Crystal record: IrAuIn2 (Pmmm)

This crystal was modelled from IrRhIn2 (Pmmm) by replacing Rh by Au.

How was it computed?
The geometry is from r2SCAN (500 eV cutoff) under symmetry constraints. Values from PBEsol follow a separate relaxation.

Computing times, on virtual CPUs of a shared AMD EPYC server
Method | k-points | One run
r2SCAN | 12×11×6 | 56 s on 1 CPU
PBEsol | 12×11×6 | 43 s on 1 CPU
r2SCAN+SOC | 12×11×6 | 1.7 min on 1 CPU
HSE06 | 10×9×5 | 46 s on 4 CPUs
One run is the wall time to compute the 4-atom cell from scratch, at fixed geometry with those k-points, plus any analysis of its bands, orbitals and charges, which differs between methods.

The cell's proportions changed by 34% as it relaxed. To within 0.02 Å, the relaxed crystal has the higher symmetry P4/mmm. A machine-learned potential finds that this structure, once disturbed, distorts and gains at least 41 meV per atom. In a test of crystals so near a higher symmetry, about one in twenty had stopped over 1 meV per atom short of its minimum. The plasma energy is the unscreened one, from the bands' slopes on the Fermi surface, which was sampled on a fine grid of its own, and not on the k-mesh. It is not the plasmon's energy, which is shifted by transitions between bands. Among metals that have been measured, Drude fits to optical data mostly come within 10% of such values for simple and noble metals. They are up to about 40% lower for transition metals and their compounds, and lower still for strongly correlated ones. The mean over directions is a root mean square. Spin-orbit coupling can matter with Au and Ir: in tests on metals with 5d elements, it lowered the plasma energy by 5% typically and 17% at most. The product ρλ of resistivity and mean free path follows from the Fermi surface alone, which was sampled on a fine grid of its own, and not on the k-mesh. It assumes one mean free path λ for all electrons, and gives neither ρ nor λ by itself. The smaller it is, the less resistivity a thin film's or wire's surfaces add. As a guide to real films it is rough: among metals that have been measured, fits to resistivity against thickness match it for some, and are larger for most, at times tenfold. The mean over directions is a harmonic one. Spin-orbit coupling can matter with Au and Ir: in tests on W and Pt, it raised ρλ by 10 to 25%.

Where are the atoms?
{"space_group": "Pmmm (No. 47)", "abc_angstrom": [3.102, 3.104, 7.586], "angles": [90, 90, 90], "sites": [["Au", "1a", 0, 0, 0], ["In", "2t", 0.5, 0.5, 0.269], ["Ir", "1c", 0, 0, 0.5]]}

What is known of its stability?
At 0 K, PBEsol finds no imaginary vibration at the zone centre.

What does the calculation predict?
Formation energy (eV/atom): r2SCAN gives −0.103, PBEsol gives −0.048
Volume per atom (Å³): r2SCAN gives 18.26, PBEsol gives 17.94
Drude plasma energy (mean over directions), in eV: r2SCAN gives 6.38, PBEsol gives 6.12
Resistivity times mean free path, ρλ (mean over directions), in 10⁻¹⁶ Ω m²: r2SCAN gives 11.4, PBEsol gives 11.3

It has no band gap in r2SCAN. It has none in HSE06 either. The machine-learned potential PET-MAD-S 1.6 has no result, as it relaxes the crystal to another structure.